Computed properties of RbMnCl3 (P4/mbm)

This crystal was derived from KMnCl3 (P4/mbm) by replacing K by Rb.

The geometry is from r2SCAN (VASP, 500 eV cutoff) under symmetry constraints. Single-point runs followed with G0W0@HSE06 (VASP).

Computing times, on virtual CPUs of a shared AMD EPYC server
Method | k-points | One run
r2SCAN (VASP) | 4×4×5 | not given
r2SCAN (GPAW) | 4×4×5 | 18 min on 8 CPUs
r2SCAN+rVV10 (VASP) | 4×4×5 | not given
HSE06 (Quantum ESPRESSO) | 2×2×3 | not given
G0W0@HSE06 (VASP) | 2×2×2 | not given
evGW0@r2SCAN (VASP) | 2×2×2 | not given
PBEsol+DMFT (w2dynamics) | 8×6×6 | not given
One run is the wall time to compute the 10-atom cell from scratch, at fixed geometry with those k-points, plus any analysis of its bands, orbitals and charges, which differs between methods. DMFT's k-points and times are for primitive cells, which can have fewer atoms, and one run covers its bands and all the iterations of its loop.

The relaxed crystal lies within 0.1 Å of the higher symmetry Pm-3m. In a test of crystals so near a higher symmetry, about one in twenty had stopped over 1 meV per atom short of its minimum. The G0W0@HSE06 gap is rough, as its basis and k-mesh aren't fully converged. The formation energy's elemental references include antiferromagnetic fcc Mn. Bulk RbMnCl3 was computed with parallel spins. At its relaxed geometry under PBEsol, one antiparallel start ends about 130 meV per magnetic atom lower, so the moment, gap and stability given are not the ground state's.

The crystal is tetragonal (P4/mbm). Its primitive cell in JSON:
{"lattice_angstrom": [[7.1426, 0.0, 0.0], [0.0, 7.1426, 0.0], [0.0, 0.0, 5.0518]], "species": ["Cl", "Cl", "Cl", "Cl", "Cl", "Cl", "Rb", "Rb", "Mn", "Mn"], "fractional": [[0.0, 0.0, 0.5], [0.5, 0.5, 0.5], [0.2477, 0.7477, 0.0], [0.7523, 0.2523, 0.0], [0.2523, 0.2477, 0.0], [0.7477, 0.7523, 0.0], [0.0, 0.5, 0.5], [0.5, 0.0, 0.5], [0.0, 0.0, 0.0], [0.5, 0.5, 0.0]]}

At 0 K, r2SCAN finds a vibration that is very soft or unstable.

Property | Method and value
Band gap (eV) | r2SCAN gives 2.29, G0W0@HSE06 gives 4.79
Formation energy (eV/atom) | r2SCAN gives −1.903
Spin moment per atom (μB) | r2SCAN gives 1.00
Volume per atom (Å³) | r2SCAN gives 25.77

In r2SCAN the valence edge is mainly Mn d and Cl p; the conduction edge is mainly Mn d. The self-consistent evGW0@r2SCAN in the program VASP gives a band gap of 4.48 eV. All-electron LDA in the program FLEUR disagrees on the band gap, giving 0.56 eV. PBEsol in the program VASP disagrees on the band gap, giving 0.77 eV. Dynamical mean-field theory (PBEsol+DMFT in w2dynamics; U = 6.8 eV and J = 0.76 eV on Mn d; a static U of 4 eV on Cl p) describes the paramagnet at 600 K. Such results depend on U and J, and a gap is typically 0.6 eV off. The paramagnet is an insulator, whose gap is set by a wide band with few states. It has a gap of about 4.3 eV and unscreened d moments of up to 4.9 μB.